Crystal record: In2Ga3AsBi4 (Imm2)

In2Ga3AsBi4 was modelled from In2Ga3AsSb4 (Imm2; itself made from GaSb by substitution) by replacing Sb by Bi.

How was it computed?
We optimised the atoms and lattice with plane-wave r2SCAN, keeping the symmetry. For comparison we relaxed it with PBEsol.

Computing times, on virtual CPUs of a shared Intel Xeon server
Method | k-points | One run
r2SCAN | 7×7×7 | 2.5 min on 4 CPUs
PBEsol | 7×7×7 | 2.9 min on 2 CPUs
r2SCAN+rVV10 | 7×7×7 | 3.5 min on 2 CPUs
HSE06 | 7×7×7 | 3.9 min on 16 CPUs
One run is the wall time to compute the 10-atom cell from scratch, at fixed geometry with those k-points, plus any analysis of its bands, orbitals and charges, which differs between methods.

For the thermal conductivity, force constants were fitted to randomly displaced supercells, with k-meshes of their own, for the phonons' Boltzmann equation with three-phonon, four-phonon and isotope scattering. The crystal is perfect, ordered and at its 0 K volume, and conduction and scattering by electrons are left out. With r2SCAN or PBEsol, half of about 90 measured crystals came within a fifth and nine in ten within a factor of 2, not counting the softest and most anharmonic, for which no value is given. Where a gap was too narrow for Born charges, long-range dipole forces are left out, which in tests changed a value by up to about 10%. A random alloy can conduct several times less than an ordered one, and tens of times less if its masses differ widely. A learned potential lacks long-range dipole forces, and is typically 10 to 25% from DFT.

Where are the atoms?
data_In2Ga3AsBi4
_symmetry_space_group_name_H-M 'Imm2'
_symmetry_Int_Tables_number 44
_cell_length_a 4.5
_cell_length_b 4.513
_cell_length_c 32.027
_cell_angle_alpha 90
_cell_angle_beta 90
_cell_angle_gamma 90
loop_
_atom_site_label
_atom_site_fract_x
_atom_site_fract_y
_atom_site_fract_z
Ga1 0 0 0.0016
Ga2 0 0 0.4026
Ga3 0 0 0.1926
As1 0.5 0 0.1526
In1 0 0 0.7972
In2 0 0 0.6066
Bi1 0 0.5 0.4519
Bi2 0.5 0 0.3533
Bi3 0 0.5 0.2413
Bi4 0 0.5 0.0503

What does the calculation predict?
Property | Method and value
Formation energy (eV/atom) | r2SCAN gives −0.077, PBEsol gives 0.031
Volume per atom (Å³) | r2SCAN gives 32.52, PBEsol gives 32.14
Mean lattice thermal conductivity at 300 K (W/(m K)) | r2SCAN gives 4.3, PBEsol gives 2.4
Bulk modulus (GPa) | PBEsol gives 42

It has no band gap in r2SCAN.

What is known of its stability?
At 0 K, r2SCAN finds no imaginary vibration at the zone centre.